Relaxed structures: Ta2Nb3VN6

The V and Ta atoms of Ta2Nb3VN6 were arranged in different patterns on the sites that they share. All patterns used one cell of 24 atoms with 6 of these sites, and the atoms and the lattice relaxed.

Ta2Nb3VN6 (P3m1), P3m1 order with 10% unlike pairs, relaxed in r2SCAN (VASP):
{"group": "P3m1", "cell": {"a": 2.921, "c": 17.049}, "sites": [["N", "1c", "2/3", "1/3", 0.162], ["N", "1c", "2/3", "1/3", 0.3324], ["N", "1c", "2/3", "1/3", 0.501], ["N", "1c", "2/3", "1/3", 0.6709], ["N", "1c", "2/3", "1/3", 0.8405], ["N", "1c", "2/3", "1/3", 0.9934], ["Nb", "1a", 0, 0, 0.2471], ["Nb", "1a", 0, 0, 0.5864], ["Nb", "1a", 0, 0, 0.7559], ["Ta", "1a", 0, 0, 0.0773], ["Ta", "1a", 0, 0, 0.4168], ["V", "1a", 0, 0, 0.9164]]}

Ta2Nb3VN6 (P3m1), P3m1 order with 10% unlike pairs, relaxed in PBEsol (VASP):
{"group": "P3m1", "cell": {"a": 2.904, "c": 16.94}, "sites": [["N", "1c", "2/3", "1/3", 0.1621], ["N", "1c", "2/3", "1/3", 0.3323], ["N", "1c", "2/3", "1/3", 0.5012], ["N", "1c", "2/3", "1/3", 0.6709], ["N", "1c", "2/3", "1/3", 0.8404], ["N", "1c", "2/3", "1/3", 0.9931], ["Nb", "1a", 0, 0, 0.2471], ["Nb", "1a", 0, 0, 0.5865], ["Nb", "1a", 0, 0, 0.7559], ["Ta", "1a", 0, 0, 0.0772], ["Ta", "1a", 0, 0, 0.4168], ["V", "1a", 0, 0, 0.9163]]}

Ta2Nb3VN6 (P3m1), P3m1 order with 5% unlike pairs, relaxed in r2SCAN (VASP):
{"group": "P3m1", "cell": {"a": 2.921, "c": 34.102}, "sites": [["N", "1c", "2/3", "1/3", 0.0831], ["N", "1c", "2/3", "1/3", 0.1684], ["N", "1c", "2/3", "1/3", 0.2527], ["N", "1c", "2/3", "1/3", 0.3376], ["N", "1c", "2/3", "1/3", 0.4224], ["N", "1c", "2/3", "1/3", 0.4989], ["N", "1c", "2/3", "1/3", 0.5831], ["N", "1c", "2/3", "1/3", 0.6681], ["N", "1c", "2/3", "1/3", 0.7442], ["N", "1c", "2/3", "1/3", 0.829], ["N", "1c", "2/3", "1/3", 0.914], ["N", "1c", "2/3", "1/3", 0.9985], ["Nb", "1a", 0, 0, 0.1258], ["Nb", "1a", 0, 0, 0.2954], ["Nb", "1a", 0, 0, 0.3802], ["Nb", "1a", 0, 0, 0.6258], ["Nb", "1a", 0, 0, 0.7864], ["Nb", "1a", 0, 0, 0.8712], ["Ta", "1a", 0, 0, 0.041], ["Ta", "1a", 0, 0, 0.2106], ["Ta", "1a", 0, 0, 0.5409], ["Ta", "1a", 0, 0, 0.956], ["V", "1a", 0, 0, 0.4604], ["V", "1a", 0, 0, 0.7062]]}

Ta2Nb3VN6 (P3m1), P3m1 order with 5% unlike pairs, relaxed in PBEsol (VASP):
{"group": "P3m1", "cell": {"a": 2.903, "c": 33.884}, "sites": [["N", "1c", "2/3", "1/3", 0.0832], ["N", "1c", "2/3", "1/3", 0.1684], ["N", "1c", "2/3", "1/3", 0.2529], ["N", "1c", "2/3", "1/3", 0.3377], ["N", "1c", "2/3", "1/3", 0.4225], ["N", "1c", "2/3", "1/3", 0.4988], ["N", "1c", "2/3", "1/3", 0.5832], ["N", "1c", "2/3", "1/3", 0.6681], ["N", "1c", "2/3", "1/3", 0.7442], ["N", "1c", "2/3", "1/3", 0.8289], ["N", "1c", "2/3", "1/3", 0.9137], ["N", "1c", "2/3", "1/3", 0.9985], ["Nb", "1a", 0, 0, 0.1258], ["Nb", "1a", 0, 0, 0.2956], ["Nb", "1a", 0, 0, 0.3802], ["Nb", "1a", 0, 0, 0.6259], ["Nb", "1a", 0, 0, 0.7864], ["Nb", "1a", 0, 0, 0.871], ["Ta", "1a", 0, 0, 0.041], ["Ta", "1a", 0, 0, 0.2107], ["Ta", "1a", 0, 0, 0.5409], ["Ta", "1a", 0, 0, 0.9559], ["V", "1a", 0, 0, 0.4604], ["V", "1a", 0, 0, 0.7061]]}

Ta2Nb3VN6 (P3m1), P3m1 order with 0% unlike pairs, relaxed in r2SCAN (VASP):
{"group": "P3m1", "cell": {"a": 2.921, "c": 34.107}, "sites": [["N", "1c", "2/3", "1/3", 0.0846], ["N", "1c", "2/3", "1/3", 0.1698], ["N", "1c", "2/3", "1/3", 0.2541], ["N", "1c", "2/3", "1/3", 0.339], ["N", "1c", "2/3", "1/3", 0.4237], ["N", "1c", "2/3", "1/3", 0.5], ["N", "1c", "2/3", "1/3", 0.5763], ["N", "1c", "2/3", "1/3", 0.6612], ["N", "1c", "2/3", "1/3", 0.7454], ["N", "1c", "2/3", "1/3", 0.8304], ["N", "1c", "2/3", "1/3", 0.9154], ["N", "1c", "2/3", "1/3", 0], ["Nb", "1a", 0, 0, 0.1273], ["Nb", "1a", 0, 0, 0.2969], ["Nb", "1a", 0, 0, 0.3816], ["Nb", "1a", 0, 0, 0.6183], ["Nb", "1a", 0, 0, 0.788], ["Nb", "1a", 0, 0, 0.8727], ["Ta", "1a", 0, 0, 0.0425], ["Ta", "1a", 0, 0, 0.2121], ["Ta", "1a", 0, 0, 0.7032], ["Ta", "1a", 0, 0, 0.9575], ["V", "1a", 0, 0, 0.462], ["V", "1a", 0, 0, 0.5379]]}

Ta2Nb3VN6 (P3m1), P3m1 order with 0% unlike pairs, relaxed in PBEsol (VASP):
{"group": "P3m1", "cell": {"a": 2.903, "c": 33.888}, "sites": [["N", "1c", "2/3", "1/3", 0.0847], ["N", "1c", "2/3", "1/3", 0.1699], ["N", "1c", "2/3", "1/3", 0.2544], ["N", "1c", "2/3", "1/3", 0.3392], ["N", "1c", "2/3", "1/3", 0.4238], ["N", "1c", "2/3", "1/3", 0.5], ["N", "1c", "2/3", "1/3", 0.5762], ["N", "1c", "2/3", "1/3", 0.661], ["N", "1c", "2/3", "1/3", 0.7454], ["N", "1c", "2/3", "1/3", 0.8303], ["N", "1c", "2/3", "1/3", 0.9152], ["N", "1c", "2/3", "1/3", 0], ["Nb", "1a", 0, 0, 0.1274], ["Nb", "1a", 0, 0, 0.2971], ["Nb", "1a", 0, 0, 0.3817], ["Nb", "1a", 0, 0, 0.6182], ["Nb", "1a", 0, 0, 0.7879], ["Nb", "1a", 0, 0, 0.8726], ["Ta", "1a", 0, 0, 0.0425], ["Ta", "1a", 0, 0, 0.2122], ["Ta", "1a", 0, 0, 0.7031], ["Ta", "1a", 0, 0, 0.9574], ["V", "1a", 0, 0, 0.462], ["V", "1a", 0, 0, 0.5379]]}
